Relaxed structures: InPO4

In InPO4, one In atom in 6 was replaced by Ge, Cd or Sn. All runs used one cell of 36 atoms, in which the atoms and the lattice relaxed.

Ge substituting for In in InPO4 (I41/amd), 1 in 6, spin-polarized, relaxed in r2SCAN:
36
Lattice="0.0264 6.7192 -0.0288 6.7192 0.0264 0.0288 -3.4106 -3.335 -8.8191" pbc="T T T"
O -1.206 3.372 -8.367
O 1.176 3.372 -8.34
O 1.077 0.055 -7.868
O -1.289 0.107 -7.836
P -0.021 3.387 -7.371
Ge 3.617 0.332 -7.342
O 3.418 2.145 -6.877
O 3.34 -2.207 -6.817
O -0.062 -2.135 -6.374
O -0.035 2.202 -6.376
In 0.044 0.023 -5.893
P 3.375 3.356 -5.866
O 4.493 0.086 -5.47
O 2.099 0.08 -5.309
O 2.164 3.292 -4.918
O 4.551 3.322 -4.871
P 3.325 0.022 -4.422
In -0.015 3.38 -4.42
O -0.071 -1.172 -3.961
O -0.069 1.212 -3.894
O 3.403 -1.197 -3.486
O 3.409 1.186 -3.398
P -0.028 -0.005 -2.947
In 3.338 3.362 -2.947
O 1.162 3.433 -2.497
O 5.499 3.454 -2.38
O 1.188 -0.046 -2.001
O 5.524 -0.021 -1.905
In 3.356 0.009 -1.474
P -0.002 3.349 -1.473
O 3.268 2.188 -0.976
O 3.298 4.574 -1.024
O 0.056 2.123 -0.585
O 0.062 4.517 -0.424
In 6.718 0.094 0.028
P 3.332 3.399 -0.028

Ge substituting for In in InPO4 (I41/amd), 1 in 6, spin-polarized, relaxed in PBEsol (doubtful):
36
Lattice="0.0054 6.7035 -0.0155 6.7035 0.0054 0.0155 -3.3748 -3.3341 -8.8334" pbc="T T T"
O -1.202 3.36 -8.375
O 1.182 3.36 -8.362
O 1.136 0.039 -7.851
O -1.252 0.048 -7.836
Ge 3.461 0.144 -7.361
P -0.014 3.368 -7.377
O 3.356 -2.181 -6.871
O 3.37 2.134 -6.901
O -0.027 -2.14 -6.375
O -0.021 2.179 -6.378
In 0.019 0.014 -5.9
P 3.356 3.341 -5.89
O 4.525 0.033 -5.452
O 2.142 0.032 -5.407
O 2.152 3.318 -4.916
O 4.54 3.324 -4.889
P 3.339 0.004 -4.436
In -0.011 3.362 -4.426
O -0.025 -1.184 -3.953
O -0.024 1.202 -3.932
O 3.366 -1.2 -3.463
O 3.367 1.185 -3.423
P -0.011 0.001 -2.952
In 3.335 3.347 -2.952
O 1.173 3.379 -2.481
O 5.491 3.383 -2.426
O 1.19 -0.012 -1.972
O 5.507 -0.007 -1.935
In 3.35 0.001 -1.479
P -0.008 3.351 -1.468
O 3.306 2.164 -0.988
O 3.312 4.552 -1.015
O 0.02 2.154 -0.497
O 0.021 4.537 -0.452
In 0.002 0.031 -0.004
P 3.329 3.368 -0.014

Cd substituting for In in InPO4 (I41/amd), 1 in 6, spin-polarized, relaxed in r2SCAN:
{"group": "I-4m2", "cell": {"a": 6.721, "c": 17.795}, "sites": [["Cd", "2b", 0, 0, 0.5], ["In", "2c", 0, 0.5, 0.25], ["In", "4e", 0, 0, 0.1659], ["In", "4f", 0, 0.5, 0.5819], ["O", "8i", 0, 0.1771, 0.9446], ["O", "8i", 0, 0.1776, 0.2757], ["O", "8i", 0, 0.1807, 0.6163], ["O", "8i", 0, 0.3228, 0.8053], ["O", "8i", 0, 0.3229, 0.1395], ["O", "8i", 0, 0.3255, 0.4716], ["P", "2a", 0, 0, 0], ["P", "2d", 0, 0.5, 0.75], ["P", "4e", 0, 0, 0.3311], ["P", "4f", 0, 0.5, 0.0841]]}

Cd substituting for In in InPO4 (I41/amd), 1 in 6, spin-polarized, relaxed in PBEsol:
{"group": "I-4m2", "cell": {"a": 6.746, "c": 17.763}, "sites": [["Cd", "2b", 0, 0, 0.5], ["In", "2c", 0, 0.5, 0.25], ["In", "4e", 0, 0, 0.1658], ["In", "4f", 0, 0.5, 0.5816], ["O", "8i", 0, 0.1769, 0.944], ["O", "8i", 0, 0.1774, 0.275], ["O", "8i", 0, 0.1809, 0.616], ["O", "8i", 0, 0.323, 0.8059], ["O", "8i", 0, 0.323, 0.1399], ["O", "8i", 0, 0.3246, 0.4721], ["P", "2a", 0, 0, 0], ["P", "2d", 0, 0.5, 0.75], ["P", "4e", 0, 0, 0.3312], ["P", "4f", 0, 0.5, 0.0837]]}

Sn substituting for In in InPO4 (I41/amd), 1 in 6, spin-polarized, relaxed in r2SCAN:
{"group": "I-4m2", "cell": {"a": 6.731, "c": 17.758}, "sites": [["In", "2c", 0, 0.5, 0.25], ["In", "4e", 0, 0, 0.1661], ["In", "4f", 0, 0.5, 0.5841], ["O", "8i", 0, 0.1771, 0.9445], ["O", "8i", 0, 0.1777, 0.276], ["O", "8i", 0, 0.1788, 0.6146], ["O", "8i", 0, 0.3229, 0.8054], ["O", "8i", 0, 0.323, 0.1386], ["O", "8i", 0, 0.325, 0.4728], ["P", "2a", 0, 0, 0], ["P", "2d", 0, 0.5, 0.75], ["P", "4e", 0, 0, 0.3311], ["P", "4f", 0, 0.5, 0.0835], ["Sn", "2b", 0, 0, 0.5]]}

Sn substituting for In in InPO4 (I41/amd), 1 in 6, spin-polarized, relaxed in PBEsol (doubtful):
{"group": "I-4m2", "cell": {"a": 6.754, "c": 17.745}, "sites": [["In", "2c", 0, 0.5, 0.25], ["In", "4e", 0, 0, 0.166], ["In", "4f", 0, 0.5, 0.5844], ["O", "8i", 0, 0.177, 0.9439], ["O", "8i", 0, 0.1777, 0.2753], ["O", "8i", 0, 0.1786, 0.6142], ["O", "8i", 0, 0.3229, 0.806], ["O", "8i", 0, 0.3231, 0.1389], ["O", "8i", 0, 0.3249, 0.4738], ["P", "2a", 0, 0, 0], ["P", "2d", 0, 0.5, 0.75], ["P", "4e", 0, 0, 0.331], ["P", "4f", 0, 0.5, 0.0833], ["Sn", "2b", 0, 0, 0.5]]}
